TiSi3Ge4 (Pm)

TiSi3Ge4 was derived from SnGe (Pmna; itself made from Ge by substitution) by replacing 75% of the Sn by Si in an ordered pattern, then replacing Sn by Ti.

Structure relaxed by r2SCAN in our DFT code. Relaxed separately: the hybrid HSE06 (our DFT code), PBEsol (our DFT code) and the machine-learned potential PET-OMat-S.

Computing times, on virtual CPUs of a shared Intel Xeon server
Method | k-points | One run
r2SCAN (our DFT code) | 10×5×7 | 3.2 min on 1 CPU
PBEsol (our DFT code) | 10×5×7 | 1.9 min on 1 CPU
LAK (VASP) | 10×5×7 | not given
HLE17 (VASP) | 10×5×7 | not given
HSE06 (our DFT code) | 10×5×7 | 2.2 min on 8 CPUs
PET-OMat-S | n/a | under 1 s on 1 CPU
One run is the wall time to compute the 8-atom cell from scratch, at fixed geometry with those k-points, plus any analysis of its bands, orbitals and charges, which differs between methods.

An atom moved by 1.2 Å as the cell relaxed, so its bonds may not be those that it was built with. HSE06 tends to make a metal's bands too wide and its moments too large, so a GGA is often nearer to measurement. The density of states is a broadened average over interpolated bands, and can be 20% or more from the value at the Fermi level itself.

The crystal is monoclinic (Pm). Its primitive cell in JSON:
{"lattice_angstrom": [[0.0, 0.0, 3.9512], [7.521, -0.5158, 0.0], [-0.3878, 5.4611, 0.0]], "species": ["Ge", "Ge", "Ge", "Ge", "Si", "Si", "Si", "Ti"], "fractional": [[0.5, 0.8173, 0.5662], [0.0, 0.8815, 0.8456], [0.0, 0.1554, 0.1498], [0.5, 0.1246, 0.4136], [0.5, 0.4049, 0.6815], [0.0, 0.4061, 0.9164], [0.0, 0.6945, 0.167], [0.5, 0.5157, 0.2598]]}

At 0 K, r2SCAN finds no imaginary vibration at the zone centre. In r2SCAN it is unstable against its elements.

Formation energy (eV/atom): r2SCAN gives 0.158, HSE06 gives 0.174, PBEsol gives 0.089, PET-OMat-S gives 0.121
Volume per atom (Å³): r2SCAN gives 20.19, HSE06 gives 20.28, PBEsol gives 19.08, PET-OMat-S gives 19.81
Bulk modulus (GPa): PET-OMat-S gives 62
Density of states at E_F (states/eV per atom): r2SCAN gives 0.28, HSE06 gives 0.13, PBEsol gives 0.45
Highest phonon at Γ (cm⁻¹): r2SCAN gives 415, PBEsol gives 448, PET-OMat-S gives 442

It has no band gap in r2SCAN. It has none in HSE06 either.